Relaxed structures: AlBNAs

In AlBNAs, a fraction x of the As atoms was replaced by Sb. Every composition used one cell of 16 atoms with 4 of these sites, and the atoms and the lattice relaxed.

Al2B2N2SbAs (Pmm2), relaxed in PBE+D3(BJ) (VASP):
{"group": "Pmm2", "cell": {"a": 3.353, "b": 6.692, "c": 5.835}, "sites": [["Al", "1b", 0, 0.5, 0.6671], ["Al", "1d", 0.5, 0.5, 0.1661], ["As", "1a", 0, 0, 0.6646], ["B", "1a", 0, 0, 0.9806], ["B", "1c", 0.5, 0, 0.5181], ["N", "1b", 0, 0.5, 0.3337], ["N", "1d", 0.5, 0.5, 0.8335], ["Sb", "1c", 0.5, 0, 0.1696]]}
